Relaxed structures: Sr2NF

The outermost plane of F on both faces of a (001) film of Sr2NF was replaced by H, Cl or Br. The film has 40 atoms in its cell. They relaxed, at the in-plane lattice that an earlier step gave it.

A (001) film of Sr2NF, about 13 Å thick, relaxed in PBEsol:
40
Lattice="7.4716 0 0 0 7.4716 0 0 0 23.7529" pbc="T T F"
Sr 3.736 2.062 6.558
Sr 3.736 5.409 6.558
F 2.028 0 6.701
F 5.443 0 6.701
Sr 0 2.048 6.694
Sr 0 5.424 6.694
N 1.917 3.736 6.758
N 5.555 3.736 6.758
N 0 1.858 9.22
F 3.736 1.854 9.165
Sr 1.739 3.736 9.194
Sr 5.732 3.736 9.194
N 0 5.614 9.22
F 3.736 5.618 9.165
Sr 1.744 0 9.293
Sr 5.727 0 9.293
Sr 0 1.718 11.766
Sr 0 5.754 11.766
N 1.868 0 11.876
N 5.604 0 11.876
F 1.868 3.736 11.876
F 5.604 3.736 11.876
Sr 3.736 1.718 11.987
Sr 3.736 5.754 11.987
Sr 1.992 0 14.46
Sr 5.48 0 14.46
N 3.736 1.858 14.533
N 3.736 5.614 14.533
F 0 1.854 14.588
Sr 1.997 3.736 14.559
Sr 5.475 3.736 14.559
F 0 5.618 14.588
N 1.819 3.736 16.995
N 5.653 3.736 16.995
F 1.707 0 17.052
F 5.764 0 17.052
Sr 3.736 2.048 17.059
Sr 3.736 5.424 17.059
Sr 0 2.062 17.195
Sr 0 5.409 17.195

A (001) film of Sr2NF, about 13 Å thick, relaxed in r2SCAN:
40
Lattice="7.4716 0 0 0 7.4716 0 0 0 23.7529" pbc="T T F"
Sr 3.736 2.055 6.471
Sr 3.736 5.417 6.471
F 2.015 0 6.645
F 5.457 0 6.645
Sr 0 2.034 6.634
Sr 0 5.438 6.634
N 1.918 3.736 6.684
N 5.553 3.736 6.684
F 3.736 1.854 9.131
Sr 1.749 3.736 9.147
Sr 5.723 3.736 9.147
F 3.736 5.617 9.131
N 0 1.861 9.188
N 0 5.61 9.188
Sr 1.753 0 9.273
Sr 5.719 0 9.273
Sr 0 1.729 11.756
Sr 0 5.743 11.756
N 1.868 0 11.876
N 5.604 0 11.876
F 1.868 3.736 11.876
F 5.604 3.736 11.876
Sr 3.736 1.729 11.997
Sr 3.736 5.743 11.997
Sr 1.983 0 14.48
Sr 5.488 0 14.48
F 0 1.854 14.621
N 3.736 1.861 14.565
Sr 1.987 3.736 14.606
Sr 5.485 3.736 14.606
F 0 5.617 14.621
N 3.736 5.61 14.565
F 1.721 0 17.108
F 5.75 0 17.108
Sr 3.736 2.034 17.119
N 1.817 3.736 17.069
N 5.654 3.736 17.069
Sr 3.736 5.438 17.119
Sr 0 2.055 17.281
Sr 0 5.417 17.281

A (001) film of Sr2NF, about 13 Å thick, with H for the outermost F, relaxed in PBEsol:
40
Lattice="7.4716 0 0 0 7.4716 0 0 0 23.6403" pbc="T T F"
H 1.977 0 6.55
H 5.494 0 6.55
Sr 3.736 2.089 6.471
Sr 3.736 5.383 6.471
Sr 0 2.059 6.628
Sr 0 5.412 6.628
N 1.924 3.736 6.696
N 5.547 3.736 6.696
F 3.736 1.857 9.115
Sr 1.742 3.736 9.133
Sr 5.729 3.736 9.133
F 3.736 5.615 9.115
Sr 1.741 0 9.25
Sr 5.73 0 9.25
N 0 1.858 9.168
N 0 5.613 9.168
Sr 0 1.723 11.713
Sr 0 5.749 11.713
N 1.868 0 11.82
N 5.604 0 11.82
F 1.868 3.736 11.82
F 5.604 3.736 11.82
Sr 3.736 1.723 11.927
Sr 3.736 5.749 11.927
Sr 1.995 0 14.39
Sr 5.477 0 14.39
F 0 1.857 14.525
N 3.736 1.858 14.473
Sr 1.994 3.736 14.508
Sr 5.478 3.736 14.508
F 0 5.615 14.525
N 3.736 5.613 14.473
N 1.812 3.736 16.944
N 5.66 3.736 16.944
Sr 3.736 2.059 17.012
Sr 3.736 5.412 17.012
H 1.759 0 17.091
H 5.713 0 17.091
Sr 0 2.089 17.169
Sr 0 5.383 17.169

A (001) film of Sr2NF, about 13 Å thick, with H for the outermost F, relaxed in r2SCAN:
40
Lattice="7.4716 0 0 0 7.4716 0 0 0 23.6403" pbc="T T F"
Sr 3.736 2.081 6.379
Sr 3.736 5.39 6.379
H 1.976 0 6.475
H 5.495 0 6.475
Sr 0 2.051 6.564
N 1.924 3.736 6.62
N 5.548 3.736 6.62
Sr 0 5.42 6.564
N 0 1.862 9.135
F 3.736 1.857 9.085
Sr 1.752 3.736 9.084
Sr 5.72 3.736 9.084
N 0 5.61 9.135
F 3.736 5.614 9.085
Sr 1.75 0 9.231
Sr 5.722 0 9.231
Sr 0 1.734 11.703
Sr 0 5.738 11.703
N 1.868 0 11.82
N 5.604 0 11.82
F 1.868 3.736 11.82
F 5.604 3.736 11.82
Sr 3.736 1.734 11.937
Sr 3.736 5.738 11.937
Sr 1.986 0 14.409
Sr 5.486 0 14.409
N 3.736 1.862 14.506
N 3.736 5.61 14.506
F 0 1.857 14.555
Sr 1.984 3.736 14.556
Sr 5.488 3.736 14.556
F 0 5.614 14.555
N 1.812 3.736 17.02
N 5.66 3.736 17.02
Sr 3.736 2.051 17.076
Sr 3.736 5.42 17.076
H 1.76 0 17.165
H 5.712 0 17.165
Sr 0 2.081 17.261
Sr 0 5.39 17.261

A (001) film of Sr2NF, about 13 Å thick, with Cl for the outermost F, relaxed in PBEsol:
40
Lattice="7.4716 0 0 0 7.4716 0 0 0 23.6403" pbc="T T F"
Cl 1.87 0 5.784
Cl 5.601 0 5.784
Sr 3.736 2.149 6.435
Sr 3.736 5.323 6.435
Sr 0 2.125 6.592
Sr 0 5.347 6.592
N 1.923 3.736 6.737
N 5.548 3.736 6.737
F 3.736 1.791 9.074
Sr 1.742 3.736 9.137
Sr 5.73 3.736 9.137
F 3.736 5.68 9.074
N 0 1.847 9.184
N 0 5.625 9.184
Sr 1.739 0 9.269
Sr 5.733 0 9.269
Sr 0 1.729 11.712
Sr 0 5.743 11.712
N 1.868 0 11.82
N 5.604 0 11.82
F 1.868 3.736 11.82
F 5.604 3.736 11.82
Sr 3.736 1.729 11.928
Sr 3.736 5.743 11.928
Sr 1.997 0 14.372
Sr 5.474 0 14.372
N 3.736 1.847 14.456
Sr 1.994 3.736 14.504
Sr 5.478 3.736 14.504
N 3.736 5.625 14.456
F 0 1.791 14.566
F 0 5.68 14.566
N 1.812 3.736 16.904
N 5.659 3.736 16.904
Sr 3.736 2.125 17.048
Sr 3.736 5.347 17.048
Sr 0 2.149 17.206
Sr 0 5.323 17.206
Cl 1.866 0 17.856
Cl 5.606 0 17.856

A (001) film of Sr2NF, about 13 Å thick, with Cl for the outermost F, relaxed in r2SCAN:
40
Lattice="7.4716 0 0 0 7.4716 0 0 0 23.6403" pbc="T T F"
Cl 1.864 0 5.612
Cl 5.608 0 5.612
Sr 3.736 2.143 6.331
Sr 3.736 5.328 6.331
Sr 0 2.117 6.521
Sr 0 5.354 6.521
N 1.924 3.736 6.661
N 5.547 3.736 6.661
F 3.736 1.797 9.045
F 3.736 5.674 9.045
Sr 1.754 3.736 9.083
Sr 5.717 3.736 9.083
N 0 1.848 9.15
N 0 5.624 9.15
Sr 1.747 0 9.253
Sr 5.725 0 9.253
Sr 0 1.741 11.7
Sr 0 5.73 11.7
N 1.868 0 11.82
N 5.604 0 11.82
F 1.868 3.736 11.82
F 5.604 3.736 11.82
Sr 3.736 1.741 11.94
Sr 3.736 5.73 11.94
Sr 1.989 0 14.388
Sr 5.482 0 14.388
N 3.736 1.848 14.49
N 3.736 5.624 14.49
F 0 1.797 14.595
Sr 1.982 3.736 14.557
Sr 5.49 3.736 14.557
F 0 5.674 14.595
N 1.811 3.736 16.98
N 5.66 3.736 16.98
Sr 3.736 2.117 17.12
Sr 3.736 5.354 17.12
Sr 0 2.143 17.309
Sr 0 5.328 17.309
Cl 1.872 0 18.028
Cl 5.599 0 18.028

A (001) film of Sr2NF, about 13 Å thick, with Br for the outermost F, relaxed in PBEsol:
40
Lattice="7.4716 0 0 0 7.4716 0 0 0 23.6403" pbc="T T F"
Br 1.856 0 5.291
Br 5.615 0 5.291
Sr 3.736 2.149 6.413
Sr 3.736 5.323 6.413
Sr 0 2.125 6.56
Sr 0 5.346 6.56
N 1.923 3.736 6.735
N 5.548 3.736 6.735
F 3.736 1.781 9.076
Sr 1.74 3.736 9.125
Sr 5.731 3.736 9.125
F 3.736 5.691 9.076
N 0 1.84 9.184
N 0 5.631 9.184
Sr 1.739 0 9.282
Sr 5.732 0 9.282
Sr 0 1.734 11.711
Sr 0 5.737 11.711
N 1.868 0 11.82
N 5.604 0 11.82
F 1.868 3.736 11.82
F 5.604 3.736 11.82
Sr 3.736 1.734 11.929
Sr 3.736 5.737 11.929
Sr 1.996 0 14.359
Sr 5.475 0 14.359
N 3.736 1.84 14.456
Sr 1.996 3.736 14.515
Sr 5.476 3.736 14.515
N 3.736 5.631 14.456
F 0 1.781 14.565
F 0 5.691 14.565
N 1.813 3.736 16.905
N 5.659 3.736 16.905
Sr 3.736 2.125 17.08
Sr 3.736 5.346 17.08
Sr 0 2.149 17.227
Sr 0 5.323 17.227
Br 1.879 0 18.349
Br 5.592 0 18.349

A (001) film of Sr2NF, about 13 Å thick, with Br for the outermost F, relaxed in r2SCAN:
40
Lattice="7.4716 0 0 0 7.4716 0 0 0 23.6403" pbc="T T F"
Br 1.851 0 5.13
Br 5.62 0 5.13
Sr 3.736 2.143 6.306
Sr 3.736 5.329 6.306
Sr 0 2.117 6.485
Sr 0 5.355 6.485
N 1.924 3.736 6.656
N 5.548 3.736 6.656
F 3.736 1.79 9.049
F 3.736 5.681 9.049
N 0 1.842 9.148
Sr 1.753 3.736 9.069
Sr 5.719 3.736 9.069
N 0 5.63 9.148
Sr 1.748 0 9.266
Sr 5.724 0 9.266
Sr 0 1.747 11.698
Sr 0 5.724 11.698
N 1.868 0 11.82
N 5.604 0 11.82
F 1.868 3.736 11.82
F 5.604 3.736 11.82
Sr 3.736 1.747 11.942
Sr 3.736 5.724 11.942
Sr 1.988 0 14.374
Sr 5.484 0 14.374
N 3.736 1.842 14.493
N 3.736 5.63 14.493
F 0 1.79 14.592
Sr 1.983 3.736 14.571
Sr 5.488 3.736 14.571
F 0 5.681 14.592
N 1.812 3.736 16.985
N 5.66 3.736 16.985
Sr 3.736 2.117 17.156
Sr 3.736 5.355 17.156
Sr 0 2.143 17.335
Sr 0 5.329 17.335
Br 1.885 0 18.51
Br 5.587 0 18.51
